Relaxed structures: K2Li8TaNbO10

Biaxial strain was applied to K2Li8TaNbO10 in the (010) plane. Positive strain is tensile. Indices refer to the conventional cell of the ordered crystal (P1). The atoms and the rest of the lattice relaxed, so that the only stress is the imposed one.

K2Li8TaNbO10 (P1), relaxed in LDA (Quantum ESPRESSO):
22
Lattice="-5.6971 0.0007 -0.0013 -2.8141 -0.343 5.0495 -1.5421 7.8602 -0.0031" pbc="T T T"
Li -2.146 0.972 0
Ta -2.232 6.333 0.281
O -6.47 2.173 0.788
O -3.658 2.143 0.914
K -5.074 4.481 1.182
O -3.643 7.399 1.242
O -6.585 7.591 1.175
O -2.211 4.914 1.509
Li -2.194 2.979 1.673
Li -3.518 0.564 2.004
Li -6.472 0.731 2.021
Li -3.575 6.786 3.026
Li -6.542 6.935 3.044
Li -7.859 4.554 3.36
O -7.845 2.6 3.525
O -6.412 0.124 3.808
O -3.465 -0.098 3.897
K -4.977 3.055 3.866
O -6.404 5.369 4.133
O -3.581 5.341 4.247
Nb -7.815 1.208 4.758
Li -7.909 6.544 5.044

K2Li8TaNbO10 (P1), -0.8% biaxial strain in the (010) plane, relaxed in LDA (Quantum ESPRESSO):
22
Lattice="-5.6512 0.0015 -0.001 -2.7915 -0.3362 5.0762 -1.5307 7.7981 0.0028" pbc="T T T"
Li -2.135 0.972 0.001
Ta -2.215 6.287 0.3
O -6.416 2.174 0.78
O -3.616 2.148 0.889
K -5.024 4.445 1.191
O -6.524 7.548 1.182
O -3.621 7.352 1.264
O -2.18 4.899 1.562
Li -2.171 2.978 1.668
Li -3.487 0.586 2.021
Li -6.423 0.746 2.036
Li -3.545 6.716 3.044
Li -6.492 6.858 3.062
Li -7.802 4.5 3.398
O -7.794 2.562 3.509
O -6.352 0.118 3.821
O -3.445 -0.109 3.923
K -4.944 3.032 3.869
O -6.371 5.311 4.199
O -3.558 5.284 4.287
Nb -7.752 1.198 4.773
Li -7.84 6.491 5.077

K2Li8TaNbO10 (P1), +0.8% biaxial strain in the (010) plane, relaxed in LDA (Quantum ESPRESSO):
22
Lattice="-5.7423 0.0015 0.0072 -2.8442 -0.3377 5.0368 -1.5554 7.9238 0.0109" pbc="T T T"
Li -2.158 0.974 0.003
Li -5.139 6.947 0.017
Ta -2.251 6.385 0.29
O -6.52 2.175 0.806
O -3.693 2.143 0.938
K -5.096 4.497 1.136
O -6.645 7.642 1.197
O -3.662 7.456 1.253
O -2.232 4.94 1.487
Li -2.21 2.985 1.688
Li -3.548 0.551 1.998
Li -6.52 0.722 2.022
Li -3.618 6.865 3.039
Li -6.601 7.014 3.064
Li -7.933 4.623 3.352
O -7.906 2.647 3.564
O -6.479 0.14 3.814
O -3.494 -0.082 3.887
K -5.025 3.1 3.874
O -6.475 5.446 4.142
O -3.629 5.407 4.233
Nb -7.884 1.224 4.763

K2Li8TaNbO10 (P1), +1.6% biaxial strain in the (010) plane, relaxed in LDA (Quantum ESPRESSO):
22
Lattice="-5.7879 0.0015 0.0045 -2.8642 -0.3507 5.0038 -1.5677 7.9867 -0.0054" pbc="T T T"
Li -5.191 7.013 0.002
Ta -2.266 6.433 0.257
O -6.579 2.177 0.804
O -3.739 2.145 0.957
K -5.157 4.546 1.146
O -3.687 7.502 1.215
O -6.707 7.695 1.172
O -2.261 4.968 1.433
Li -2.237 2.989 1.683
Li -3.577 0.536 1.982
Li -6.572 0.713 2.003
Li -3.641 6.925 3.002
Li -6.651 7.081 3.025
Li -7.983 4.667 3.306
O -7.961 2.665 3.558
O -6.535 0.139 3.793
O -3.51 -0.087 3.857
K -5.058 3.115 3.862
O -6.49 5.487 4.048
O -3.64 5.456 4.187
Nb -7.947 1.227 4.739
Li -5.031 0.621 5

K2Li8TaNbO10 (P1), +1.6% biaxial strain in the (010) plane, other dimensions held, relaxed in LDA (Quantum ESPRESSO):
22
Lattice="-5.7879 0.0015 -0.0005 -2.8596 -0.3472 5.0494 -1.5678 7.9867 -0.0015" pbc="T T T"
Li -5.189 7.011 0
Ta -2.266 6.436 0.274
O -6.571 2.178 0.798
O -3.73 2.144 0.934
K -5.155 4.533 1.141
O -3.684 7.508 1.233
O -6.705 7.695 1.181
O -2.254 4.978 1.46
Li -2.234 2.989 1.693
Li -3.577 0.542 1.99
Li -6.567 0.716 2.015
Li -3.643 6.925 3.035
Li -6.645 7.079 3.06
Li -7.982 4.672 3.34
O -7.963 2.659 3.575
O -6.532 0.138 3.82
O -3.507 -0.084 3.895
K -5.056 3.127 3.908
O -6.495 5.492 4.116
O -3.644 5.459 4.238
Nb -7.942 1.228 4.767
Li -5.028 0.626 5.046
